ZnB4Pb (Pmmm)

This crystal was derived from ZnB4Sn (Pmmm; itself made from AlB2 by substitution) by replacing Sn by Pb.

VASP relaxed the cell in PBEsol, with PBE PAW potentials (B, Zn, Pb_d), a 520 eV cutoff, Gaussian smearing of 0.1 eV.

Computing times, on virtual CPUs of a shared server
Method | k-points | One run
PBEsol (VASP) | 11×9×7 | 62 s on 1 CPU
TPSS (VASP) | 11×9×7 | 9.3 min on 1 CPU
One run is the wall time to compute the 6-atom cell from scratch, at fixed geometry with those k-points, plus any analysis of its bands, orbitals and charges, which differs between methods.

A machine-learned potential finds that this structure, once disturbed, distorts and gains at least 75 meV per atom. The density of states is a broadened average over interpolated bands, and can be 20% or more from the value at the Fermi level itself.

The crystal is orthorhombic (Pmmm). Its primitive cell in fractional coordinates:
a, b, c = 3.136, 4.024, 5.399 Å; α, β, γ = 90°, 90°, 90°
B 0.5 0.5 0.8157
B 0 0.5 0.6626
B 0 0.5 0.3374
B 0.5 0.5 0.1843
Zn 0.5 0 0.5
Pb 0 0 0

Method | Formation energy (eV/atom) | Volume per atom (Å³) | Density of states at E_F (states/eV per atom)
PBEsol | 0.613 | 11.36 | 0.25

It has no band gap in PBEsol. The machine-learned potential SevenNet-0 has no result, as it relaxes the crystal to another structure.

In PBEsol it is unstable against its elements.